Relaxed structures: Cd3Hg2S2Te3

Films of Cd3Hg2S2Te3 with (010) faces were cut to different thicknesses. Each has the bulk's composition, and bare surfaces. Indices refer to the conventional cell of the ordered crystal (Cm). The in-plane lattice was held at the bulk's, and all atoms relaxed.

Cd3Hg2S2Te3 (Cm), relaxed in r2SCAN (VASP):
{"group": "Cm", "cell": {"a": 23.229, "b": 4.466, "c": 6.237, "beta": 105.46}, "sites": [["Cd", "2a", 0.0897, 0.5, 0.5646], ["Cd", "2a", 0.2006, 0, 0.175], ["Cd", "2a", 0.4093, 0, 0.4462], ["Hg", "2a", 0.308, 0.5, 0.7861], ["Hg", "2a", 0.4921, 0.5, 0.0231], ["S", "2a", 0.4055, 0.5, 0.6554], ["S", "2a", 0.4939, 0, 0.2486], ["Te", "2a", 0.0918, 0, 0.8413], ["Te", "2a", 0.1994, 0.5, 0.447], ["Te", "2a", 0.3096, 0, 0.0627]]}

Cd3Hg2S2Te3 (Cm), relaxed in PBEsol (Quantum ESPRESSO):
{"group": "Cm", "cell": {"a": 23.03, "b": 4.42, "c": 6.2, "beta": 105.56}, "sites": [["Cd", "2a", 0.0897, 0.5, 0.5639], ["Cd", "2a", 0.2004, 0, 0.1738], ["Cd", "2a", 0.4093, 0, 0.4463], ["Hg", "2a", 0.3088, 0.5, 0.7847], ["Hg", "2a", 0.4918, 0.5, 0.0253], ["S", "2a", 0.4058, 0.5, 0.6564], ["S", "2a", 0.4937, 0, 0.2483], ["Te", "2a", 0.0915, 0, 0.8411], ["Te", "2a", 0.1995, 0.5, 0.4471], ["Te", "2a", 0.3096, 0, 0.063]]}

The (010) surface of Cd3Hg2S2Te3 (Cm), 4.4 Å film, relaxed in r2SCAN (VASP):
20
Lattice="22.3881 -0.0067 0 -0.0106 6.2368 0 0 0 15.2096" pbc="T T F"
Te 18.019 4.435 5.949
Te 13.305 4.462 6.018
Te 4.489 4.497 6.249
S 0.01 4.404 6.517
S 8.927 4.412 6.593
Cd 15.673 3.388 7.058
Hg 11.088 3.283 7.227
Cd 20.257 3.276 7.159
Cd 2.154 3.42 7.359
Hg 6.757 3.373 7.426
Hg 17.956 0.251 7.784
Cd 13.353 0.298 7.851
Hg 22.287 0.162 7.983
Cd 9.069 0.161 8.051
Cd 4.485 0.273 8.152
S 20.127 1.291 8.617
S 11.209 1.282 8.693
Te 15.689 1.376 8.96
Te 2.116 1.346 9.192
Te 6.831 1.32 9.261

The (010) surface of Cd3Hg2S2Te3 (Cm), 4.4 Å film, relaxed in PBEsol (Quantum ESPRESSO):
20
Lattice="22.1867 0.0038 0 -0.0076 6.1997 0 0 0 15.2096" pbc="T T F"
Te 13.182 4.438 6.02
Te 17.862 4.42 5.965
Te 4.445 4.475 6.258
S 0.014 4.379 6.519
S 8.854 4.397 6.586
Cd 15.53 3.376 7.063
Hg 10.977 3.256 7.232
Cd 20.082 3.262 7.166
Cd 2.136 3.396 7.372
Hg 6.711 3.367 7.421
Cd 13.233 0.298 7.837
Hg 17.808 0.269 7.789
Cd 8.993 0.16 8.044
Hg 22.074 0.158 7.977
Cd 4.441 0.274 8.147
S 19.951 1.299 8.623
S 11.111 1.281 8.691
Te 15.542 1.377 8.951
Te 2.092 1.336 9.19
Te 6.772 1.319 9.245

The (010) surface of Cd3Hg2S2Te3 (Cm), 6.6 Å film, relaxed in r2SCAN (VASP):
30
Lattice="22.3881 -0.0067 0 -0.0106 6.2368 0 0 0 17.4191" pbc="T T F"
Te 4.444 4.792 6.142
Te 13.289 4.701 6.205
Te 18.084 4.657 6.154
S 9.026 4.593 6.529
S 22.282 4.555 6.48
Cd 15.672 3.443 6.86
Cd 2.111 3.49 6.872
Hg 6.782 3.549 6.904
Cd 20.279 3.154 7.005
Hg 11.088 3.259 7.04
S 11.142 1.319 8.71
S 20.195 1.315 8.71
Te 2.098 1.385 8.71
Te 6.817 1.386 8.71
Te 15.721 1.355 8.71
Hg 18.068 5.816 8.71
Hg 22.223 5.814 8.71
Cd 9.102 5.926 8.71
Cd 4.454 6.044 8.71
Cd 13.272 6.085 8.71
Cd 20.279 3.154 10.414
Hg 11.088 3.259 10.38
Cd 2.111 3.49 10.547
Hg 6.782 3.549 10.515
Cd 15.672 3.443 10.559
S 9.026 4.593 10.89
S 22.282 4.555 10.939
Te 13.289 4.701 11.215
Te 18.084 4.657 11.265
Te 4.444 4.792 11.278

The (010) surface of Cd3Hg2S2Te3 (Cm), 6.6 Å film, relaxed in PBEsol (Quantum ESPRESSO):
30
Lattice="22.1867 0.0038 0 -0.0076 6.1997 0 0 0 17.4191" pbc="T T F"
Te 17.928 4.642 6.179
Te 13.168 4.682 6.224
Te 4.403 4.77 6.163
S 22.078 4.539 6.496
S 8.954 4.577 6.541
Cd 15.538 3.438 6.896
Cd 2.09 3.472 6.908
Hg 6.734 3.536 6.93
Cd 20.096 3.145 7.041
Hg 10.982 3.237 7.074
S 11.045 1.308 8.71
Te 15.575 1.344 8.71
S 20.02 1.297 8.71
Te 2.076 1.363 8.71
Te 6.753 1.375 8.71
Hg 17.913 5.835 8.71
Hg 22.023 5.779 8.71
Cd 9.023 5.893 8.71
Cd 4.414 5.999 8.71
Cd 13.155 6.037 8.71
Hg 10.982 3.237 10.345
Cd 20.096 3.145 10.378
Cd 15.538 3.438 10.523
Cd 2.09 3.472 10.511
Hg 6.734 3.536 10.489
S 22.078 4.539 10.924
S 8.954 4.577 10.878
Te 17.928 4.642 11.24
Te 13.168 4.682 11.195
Te 4.403 4.77 11.256

The (010) surface of Cd3Hg2S2Te3 (Cm), 8.8 Å film, relaxed in r2SCAN (VASP):
40
Lattice="22.3881 -0.0067 0 -0.0106 6.2368 0 0 0 19.6287" pbc="T T F"
Te 13.209 4.611 6.042
Te 18.097 4.635 6.03
Te 4.459 4.728 6.073
S 22.303 4.51 6.509
S 9.067 4.557 6.537
Cd 15.654 3.562 6.865
Hg 6.804 3.59 7.001
Cd 2.149 3.54 7.07
Hg 11.102 3.213 7.228
Cd 20.234 3.271 7.198
Cd 13.214 6.22 8.342
Hg 17.994 6.094 8.403
Hg 22.222 6.15 8.388
Cd 4.496 6.13 8.51
Cd 9.152 5.99 8.594
Te 15.654 1.455 8.695
Te 6.857 1.432 8.796
S 20.17 1.393 8.833
Te 2.154 1.447 8.89
S 11.143 1.36 8.886
S 22.332 4.476 10.743
Te 13.343 4.562 10.738
S 8.971 4.515 10.795
Te 18.046 4.547 10.833
Te 4.455 4.576 10.934
Cd 20.352 2.868 11.035
Cd 15.695 3.008 11.119
Hg 6.805 2.979 11.225
Hg 11.033 3.035 11.24
Cd 2.026 3.104 11.286
Hg 22.301 0.091 12.401
Cd 9.045 0.156 12.43
Cd 13.348 0.419 12.559
Hg 18.004 0.468 12.628
Cd 4.466 0.447 12.763
S 11.115 1.395 13.12
S 20.266 1.435 13.092
Te 2.02 1.496 13.587
Te 6.909 1.52 13.598
Te 15.659 1.606 13.556

The (010) surface of Cd3Hg2S2Te3 (Cm), 8.8 Å film, relaxed in PBEsol (Quantum ESPRESSO):
40
Lattice="22.1867 0.0038 0 -0.0076 6.1997 0 0 0 19.6287" pbc="T T F"
Te 13.09 4.599 6.09
Te 17.942 4.615 6.071
Te 4.417 4.7 6.096
S 22.097 4.503 6.532
S 8.99 4.546 6.569
Cd 15.519 3.558 6.921
Hg 6.752 3.572 7.031
Cd 2.121 3.517 7.092
Cd 20.062 3.255 7.233
Hg 10.992 3.208 7.272
Hg 17.857 6.095 8.42
Cd 13.107 6.187 8.379
Cd 4.452 6.093 8.512
Hg 22.028 6.076 8.452
Cd 9.059 5.96 8.621
Te 15.516 1.453 8.724
Te 6.787 1.427 8.813
S 19.998 1.382 8.844
Te 2.133 1.436 8.898
S 11.039 1.358 8.902
Te 13.223 4.538 10.731
S 22.128 4.46 10.727
S 8.901 4.479 10.785
Te 17.877 4.529 10.816
Te 4.419 4.551 10.905
Cd 20.156 2.862 11.008
Cd 15.549 2.995 11.117
Hg 6.768 2.994 11.208
Hg 10.939 2.974 11.176
Cd 2.018 3.086 11.25
Hg 22.089 0.11 12.357
Cd 8.972 0.153 12.396
Cd 13.218 0.42 12.537
Hg 17.849 0.474 12.598
Cd 4.43 0.456 12.708
S 11.008 1.401 13.097
S 20.087 1.448 13.06
Te 2 1.497 13.538
Te 15.514 1.602 13.533
Te 6.852 1.513 13.557
